Relaxed structures: SnGeSi4N8

Biaxial strain was applied to SnGeSi4N8 in the (001) plane. Positive strain is tensile. Indices refer to the conventional cell of the ordered crystal (Pm). The atoms and the rest of the lattice relaxed, so that the only stress is the imposed one.

SnGeSi4N8 (Pm), -0.5% biaxial strain in the (001) plane, relaxed in PBE (VASP):
{"group": "Pm", "cell": {"a": 7.839, "b": 3.02, "c": 8.02, "beta": 119.13}, "sites": [["Ge", "1a", 0.5977, 0, 0.8287], ["N", "1a", 0.2929, 0, 0.9938], ["N", "1a", 0.3272, 0, 0.6662], ["N", "1a", 0.7078, 0, 0.664], ["N", "1a", 0.9725, 0, 0.298], ["N", "1b", 0.0279, 0.5, 0.686], ["N", "1b", 0.2976, 0.5, 0.3589], ["N", "1b", 0.679, 0.5, 0.9855], ["N", "1b", 0.6924, 0.5, 0.3474], ["Si", "1a", 0.1625, 0, 0.752], ["Si", "1a", 0.2294, 0, 0.4194], ["Si", "1b", 0.7755, 0.5, 0.5927], ["Si", "1b", 0.8367, 0.5, 0.2369], ["Sn", "1b", 0.401, 0.5, 0.1706]]}

SnGeSi4N8 (Pm), +0.5% biaxial strain in the (001) plane, relaxed in PBE (VASP):
{"group": "Pm", "cell": {"a": 7.918, "b": 3.05, "c": 7.999, "beta": 119.61}, "sites": [["Ge", "1a", 0.5967, 0, 0.8274], ["N", "1a", 0.3001, 0, 0.9958], ["N", "1a", 0.3261, 0, 0.6642], ["N", "1a", 0.7105, 0, 0.6659], ["N", "1a", 0.9692, 0, 0.2978], ["N", "1b", 0.0306, 0.5, 0.6892], ["N", "1b", 0.2904, 0.5, 0.3536], ["N", "1b", 0.6777, 0.5, 0.9838], ["N", "1b", 0.6932, 0.5, 0.349], ["Si", "1a", 0.1646, 0, 0.7524], ["Si", "1a", 0.2247, 0, 0.4152], ["Si", "1b", 0.7792, 0.5, 0.5963], ["Si", "1b", 0.8348, 0.5, 0.237], ["Sn", "1b", 0.4022, 0.5, 0.1725]]}

SnGeSi4N8 (Pm), +1% biaxial strain in the (001) plane, relaxed in PBE (VASP):
{"group": "Pm", "cell": {"a": 7.957, "b": 3.065, "c": 7.988, "beta": 119.85}, "sites": [["Ge", "1a", 0.5963, 0, 0.8268], ["N", "1a", 0.3033, 0, 0.9968], ["N", "1a", 0.3255, 0, 0.6632], ["N", "1a", 0.712, 0, 0.6669], ["N", "1a", 0.9676, 0, 0.2976], ["N", "1b", 0.032, 0.5, 0.6907], ["N", "1b", 0.2869, 0.5, 0.351], ["N", "1b", 0.677, 0.5, 0.9829], ["N", "1b", 0.6936, 0.5, 0.3497], ["Si", "1a", 0.1656, 0, 0.7526], ["Si", "1a", 0.2224, 0, 0.4131], ["Si", "1b", 0.7811, 0.5, 0.598], ["Si", "1b", 0.8338, 0.5, 0.237], ["Sn", "1b", 0.4027, 0.5, 0.1735]]}

SnGeSi4N8 (Pm), +1% biaxial strain in the (001) plane, other dimensions held, relaxed in PBE (VASP):
{"group": "Pm", "cell": {"a": 7.957, "b": 3.065, "c": 8.03, "beta": 119.6}, "sites": [["Ge", "1a", 0.5965, 0, 0.8266], ["N", "1a", 0.3025, 0, 0.9968], ["N", "1a", 0.3255, 0, 0.6638], ["N", "1a", 0.7109, 0, 0.6654], ["N", "1a", 0.9682, 0, 0.2973], ["N", "1b", 0.0315, 0.5, 0.6908], ["N", "1b", 0.2886, 0.5, 0.353], ["N", "1b", 0.6776, 0.5, 0.9829], ["N", "1b", 0.6933, 0.5, 0.349], ["Si", "1a", 0.1656, 0, 0.7537], ["Si", "1a", 0.2233, 0, 0.4148], ["Si", "1b", 0.7802, 0.5, 0.5964], ["Si", "1b", 0.8339, 0.5, 0.2362], ["Sn", "1b", 0.4022, 0.5, 0.1735]]}
